Crystal record: BaSr2PbO (P4/mmm)

This crystal was built from Ba3PbO (Pm-3m) by replacing 66.7% of the Ba by Sr in an ordered pattern.

Structure relaxed by PBE in the program Quantum ESPRESSO. Relaxed separately: the machine-learned potential MACE-MPA-0, r2SCAN (VASP) and PBEsol (VASP).

Computing times, on virtual CPUs of a shared server
Method | k-points | One run
PBE (Quantum ESPRESSO) | 5×5×5 | 5.1 min on 2 CPUs
PBEsol (VASP) | 5×5×5 | not given
r2SCAN (VASP) | 5×5×5 | not given
HSEsol (VASP) | 3×3×3 | not given
MACE-MPA-0 | n/a | under 1 s on 1 CPU
One run is the wall time to compute the 5-atom cell from scratch, at fixed geometry with those k-points, plus any analysis of its bands, orbitals and charges, which differs between methods.

The crystal is tetragonal (P4/mmm). Its primitive cell in JSON:
{"lattice_angstrom": [[5.2691, 0.0, 0.0], [0.0, 5.2691, 0.0], [0.0, 0.0, 5.409]], "species": ["O", "Sr", "Sr", "Ba", "Pb"], "fractional": [[0.5, 0.5, 0.5], [0.5, 0.0, 0.5], [0.0, 0.5, 0.5], [0.5, 0.5, 0.0], [0.0, 0.0, 0.0]]}

Method | Formation energy (eV/atom) | Volume per atom (Å³) | Bulk modulus (GPa)
PBE | −1.406 | 30.03 | 39
MACE-MPA-0 | −1.462 | 30.13 | 41
r2SCAN | −1.600 | 29.93 | n/a
PBEsol | −1.469 | 28.87 | n/a

It has no band gap in PBE.

At 0 K, PBE finds no imaginary vibration at the zone centre, though PBE in the program VASP finds a vibration that is very soft or unstable. Its PBE energy of mixing from Ba3PbO and Sr3PbO in the Pm-3m structure is +21 meV/atom.